Relaxed structures: MgZnTe2

Films of MgZnTe2 with (11-20) faces were cut to different thicknesses. Each has the bulk's composition, and bare surfaces. The in-plane lattice was held at the bulk's, and all atoms relaxed.

The (11-20) surface of MgZnTe2 (P3m1), 4.4 Å film, relaxed in PBEsol (VASP):
8
Lattice="7.3024 0 0 0 7.6214 0 0 0 15.2" pbc="T T F"
Te 1.125 3.826 6.165
Te 4.6 6.359 6.392
Zn 3.46 4.18 7.195
Mg 7.167 5.959 7.298
Mg 7.167 2.149 7.902
Zn 3.46 0.369 8.005
Te 4.6 2.548 8.808
Te 1.125 0.015 9.035

The (11-20) surface of MgZnTe2 (P3m1), 6.6 Å film, relaxed in PBEsol (VASP):
12
Lattice="7.3024 0 0 0 7.6214 0 0 0 17.4" pbc="T T F"
Te 1.046 3.629 6.25
Te 4.477 6.482 6.399
Mg 7.125 5.97 6.869
Zn 3.409 4.231 7.04
Mg 0.172 2.63 8.7
Te 4.591 2.554 8.7
Te 1.084 7.605 8.7
Zn 3.797 7.557 8.7
Zn 3.409 4.231 10.36
Mg 7.125 5.97 10.531
Te 4.477 6.482 11.001
Te 1.046 3.629 11.15

The (11-20) surface of MgZnTe2 (P3m1), 8.8 Å film, relaxed in PBEsol (VASP):
16
Lattice="7.3024 0 0 0 7.6214 0 0 0 19.6" pbc="T T F"
Te 1.033 3.694 6.139
Te 4.468 6.45 6.447
Zn 3.349 4.227 7.102
Mg 7.079 5.919 7.064
Mg 0.102 2.579 8.476
Te 4.565 2.552 8.711
Zn 3.742 7.604 8.669
Te 1.065 0 8.794
Te 1.065 3.811 10.806
Zn 3.742 3.793 10.931
Te 4.565 6.363 10.889
Mg 0.102 6.39 11.124
Zn 3.349 0.416 12.498
Mg 7.079 2.108 12.536
Te 4.468 2.639 13.153
Te 1.033 7.504 13.461
